Computed properties of Ba2SnPbHf4O12 (Pmm2)

This crystal was derived from BaPbZr2O6 (Amm2; itself made from PbZrO3 by substitution) by replacing Zr by Hf, then replacing 50% of the Pb by Sn in an ordered pattern.

VASP relaxed the cell in PBE, with PBE PAW potentials (O, Sn_d, Ba_sv, Hf_pv, Pb_d), a 520 eV cutoff, Gaussian smearing of 0.02 eV. That geometry also served for the hybrid HSE06@PBE (GPAW). A copy was also relaxed with the machine-learned potential MACE-MPA-0.

Computing times, on virtual CPUs of a shared server
Method | k-points | One run
PBE (VASP) | 4×4×3 | not given
HSE06@PBE (GPAW) | 2×2×2 | 5.8 min on 6 CPUs
MACE-MPA-0 | n/a | 1.4 s on 1 CPU
One run is the wall time to compute the 20-atom cell from scratch, at fixed geometry with those k-points, plus any analysis of its bands, orbitals and charges, which differs between methods.

A machine-learned potential finds that this structure, once disturbed, distorts and gains at least 6 meV per atom. Spin-orbit coupling is left out of the properties listed below, though the crystal holds Pb.

The crystal is orthorhombic, Pmm2 (No. 25), with a = 5.898 Å, b = 8.338 Å, c = 5.969 Å. Its sites are O 4i (0.258, 0.259, 0.286), 4i (0.242, 0.241, 0.784), 1a (0, 0, 0.550), 1c (1/2, 0, 0.062), 1b (0, 1/2, 0.542), 1d (1/2, 1/2, 0.009); Hf 2g (0, 0.251, 0.512), 2h (1/2, 0.247, 0.018); Ba 1b (0, 1/2, 0.016), 1d (1/2, 1/2, 0.520); Sn 1a (0, 0, 0.926); Pb 1c (1/2, 0, 0.463).

Band gap (eV): PBE gives 3.30, HSE06@PBE gives 4.29
Formation energy (eV/atom): PBE gives −2.963, MACE-MPA-0 gives −3.115
Volume per atom (Å³): PBE gives 14.68, MACE-MPA-0 gives 14.76
Harmonic-mean electron mass (m_e): PBE gives 1.017

In PBE the gap is nearly direct in this ordered cell; the valence edge is mainly O p and Sn s. mBJ in the program VASP has no result, as it failed a test of convergence.

At 0 K, MACE-MPA-0 finds it unstable, with imaginary vibration at the zone centre (down to 97i cm⁻¹).